Relaxed structures: Cd2SSe

Biaxial strain was applied to Cd2SSe in the (10-10) plane. Positive strain is tensile. Indices refer to the conventional cell of the ordered crystal (P3m1). The atoms and the rest of the lattice relaxed, so that the only stress is the imposed one.

Cd2SSe (P3m1), relaxed in PBE (VASP):
{"group": "P3m1", "cell": {"a": 4.292, "c": 28.013}, "sites": [["Cd", "1a", 0, 0, 0.1317], ["Cd", "1a", 0, 0, 0.3712], ["Cd", "1a", 0, 0, 0.6212], ["Cd", "1a", 0, 0, 0.8713], ["Cd", "1c", "2/3", "1/3", 0.0015], ["Cd", "1c", "2/3", "1/3", 0.2514], ["Cd", "1c", "2/3", "1/3", 0.5015], ["Cd", "1c", "2/3", "1/3", 0.7515], ["S", "1a", 0, 0, 0.2235], ["S", "1c", "2/3", "1/3", 0.3434], ["S", "1c", "2/3", "1/3", 0.5933], ["S", "1c", "2/3", "1/3", 0.8434], ["Se", "1a", 0, 0, 0.4672], ["Se", "1a", 0, 0, 0.7172], ["Se", "1a", 0, 0, 0.9673], ["Se", "1c", "2/3", "1/3", 0.0973]]}

Cd2SSe (P3m1), +0.8% biaxial strain in the (10-10) plane, relaxed in PBE (VASP):
{"group": "Cm", "cell": {"a": 7.371, "b": 4.326, "c": 28.237, "beta": 90.02}, "sites": [["Cd", "2a", 0.0004, 0, 0.8715], ["Cd", "2a", 0.0004, 0, 0.6215], ["Cd", "2a", 0.0006, 0, 0.3714], ["Cd", "2a", 0.3329, 0, 0.0017], ["Cd", "2a", 0.3332, 0, 0.2516], ["Cd", "2a", 0.3332, 0, 0.7517], ["Cd", "2a", 0.3332, 0, 0.5017], ["Cd", "2a", 0.4999, 0.5, 0.1318], ["S", "2a", 0.3358, 0, 0.8431], ["S", "2a", 0.3358, 0, 0.5931], ["S", "2a", 0.336, 0, 0.3432], ["S", "2a", 0.4977, 0.5, 0.2232], ["Se", "2a", 0.3357, 0, 0.0971], ["Se", "2a", 0.4971, 0.5, 0.9671], ["Se", "2a", 0.4974, 0.5, 0.7171], ["Se", "2a", 0.4974, 0.5, 0.467]]}

Cd2SSe (P3m1), +1.6% biaxial strain in the (10-10) plane, relaxed in PBE (VASP):
{"group": "Cm", "cell": {"a": 7.31, "b": 4.36, "c": 28.462, "beta": 90.04}, "sites": [["Cd", "2a", 0.0001, 0, 0.868], ["Cd", "2a", 0.1669, 0.5, 0.4981], ["Cd", "2a", 0.1669, 0.5, 0.2481], ["Cd", "2a", 0.1669, 0.5, 0.7482], ["Cd", "2a", 0.1674, 0.5, 0.9981], ["Cd", "2a", 0.4989, 0.5, 0.6283], ["Cd", "2a", 0.4992, 0.5, 0.3783], ["Cd", "2a", 0.4993, 0.5, 0.1283], ["S", "2a", 0.0045, 0, 0.777], ["S", "2a", 0.1615, 0.5, 0.6571], ["S", "2a", 0.1618, 0.5, 0.4071], ["S", "2a", 0.1619, 0.5, 0.1571], ["Se", "2a", 0.0052, 0, 0.5331], ["Se", "2a", 0.0052, 0, 0.2831], ["Se", "2a", 0.0057, 0, 0.033], ["Se", "2a", 0.1619, 0.5, 0.9031]]}

Cd2SSe (P3m1), +2.4% biaxial strain in the (10-10) plane, relaxed in PBE (VASP):
{"group": "Cm", "cell": {"a": 7.251, "b": 4.395, "c": 28.686, "beta": 90.07}, "sites": [["Cd", "2a", 0.0009, 0, 0.872], ["Cd", "2a", 0.0012, 0, 0.6219], ["Cd", "2a", 0.0017, 0, 0.3719], ["Cd", "2a", 0.3322, 0, 0.0021], ["Cd", "2a", 0.333, 0, 0.7521], ["Cd", "2a", 0.3331, 0, 0.2519], ["Cd", "2a", 0.3332, 0, 0.502], ["Cd", "2a", 0.4999, 0.5, 0.1321], ["S", "2a", 0.3403, 0, 0.8427], ["S", "2a", 0.3406, 0, 0.5927], ["S", "2a", 0.3411, 0, 0.3427], ["S", "2a", 0.4933, 0.5, 0.2227], ["Se", "2a", 0.3404, 0, 0.0968], ["Se", "2a", 0.4914, 0.5, 0.9668], ["Se", "2a", 0.4921, 0.5, 0.7168], ["Se", "2a", 0.4924, 0.5, 0.4668]]}

Cd2SSe (P3m1), +2.4% biaxial strain in the (10-10) plane, other dimensions held, relaxed in PBE (VASP):
{"group": "Cm", "cell": {"a": 7.433, "b": 4.395, "c": 28.686, "beta": 90.0}, "sites": [["Cd", "2a", 0.0005, 0, 0.8717], ["Cd", "2a", 0.0005, 0, 0.6216], ["Cd", "2a", 0.0007, 0, 0.3716], ["Cd", "2a", 0.333, 0, 0.0017], ["Cd", "2a", 0.333, 0, 0.2517], ["Cd", "2a", 0.3333, 0, 0.7517], ["Cd", "2a", 0.3333, 0, 0.5017], ["Cd", "2a", 0.4997, 0.5, 0.1317], ["S", "2a", 0.3365, 0, 0.843], ["S", "2a", 0.3365, 0, 0.593], ["S", "2a", 0.3368, 0, 0.343], ["S", "2a", 0.4969, 0.5, 0.223], ["Se", "2a", 0.3364, 0, 0.0971], ["Se", "2a", 0.4963, 0.5, 0.9672], ["Se", "2a", 0.4966, 0.5, 0.7172], ["Se", "2a", 0.4966, 0.5, 0.4672]]}
